Relaxed structures: Zn3InAlO6

In Zn3InAlO6, every Al atom was replaced by Sc or Ga. Each began in the structure of Zn3InAlO6, and the atoms and the lattice relaxed within its symmetry.

Zn3InScO6 (R3m), relaxed in PBEsol (VASP):
{"group": "R3m", "cell": {"a": 3.356, "c": 41.987}, "sites": [["In", "3a", 0, 0, 0.9998], ["O", "3a", 0, 0, 0.0847], ["O", "3a", 0, 0, 0.196], ["O", "3a", 0, 0, 0.3078], ["O", "3a", 0, 0, 0.6914], ["O", "3a", 0, 0, 0.8123], ["O", "3a", 0, 0, 0.9135], ["Sc", "3a", 0, 0, 0.8632], ["Zn", "3a", 0, 0, 0.1317], ["Zn", "3a", 0, 0, 0.2614], ["Zn", "3a", 0, 0, 0.7382]]}

Zn3InScO6 (R3m), held on the lattice of Zn3InAlO6, relaxed in PBEsol (VASP):
{"group": "R3m", "cell": {"a": 3.253, "c": 41.373}, "sites": [["In", "3a", 0, 0, 0.0001], ["O", "3a", 0, 0, 0.0867], ["O", "3a", 0, 0, 0.1876], ["O", "3a", 0, 0, 0.3081], ["O", "3a", 0, 0, 0.6926], ["O", "3a", 0, 0, 0.8043], ["O", "3a", 0, 0, 0.9151], ["Sc", "3a", 0, 0, 0.1369], ["Zn", "3a", 0, 0, 0.2616], ["Zn", "3a", 0, 0, 0.7387], ["Zn", "3a", 0, 0, 0.8684]]}
